Relaxed structures: Sr4Sb2O

In Sr4Sb2O, every Sr atom was replaced by Ca, Ba or Pb. Each began in the structure of Sr4Sb2O, and the atoms and the lattice relaxed within its symmetry.

Ba4Sb2O (I4/mmm), relaxed in PBEsol (VASP):
{"group": "I4/mmm", "cell": {"a": 5.251, "c": 18.097}, "sites": [["Ba", "4c", 0, 0.5, 0], ["Ba", "4e", 0, 0, 0.3297], ["O", "2b", 0, 0, 0.5], ["Sb", "4e", 0, 0, 0.1374]]}

Ba4Sb2O (I4/mmm), held on the lattice of Sr4Sb2O, relaxed in PBEsol (VASP):
{"group": "I4/mmm", "cell": {"a": 4.938, "c": 17.115}, "sites": [["Ba", "4c", 0, 0.5, 0], ["Ba", "4e", 0, 0, 0.3297], ["O", "2b", 0, 0, 0.5], ["Sb", "4e", 0, 0, 0.1398]]}
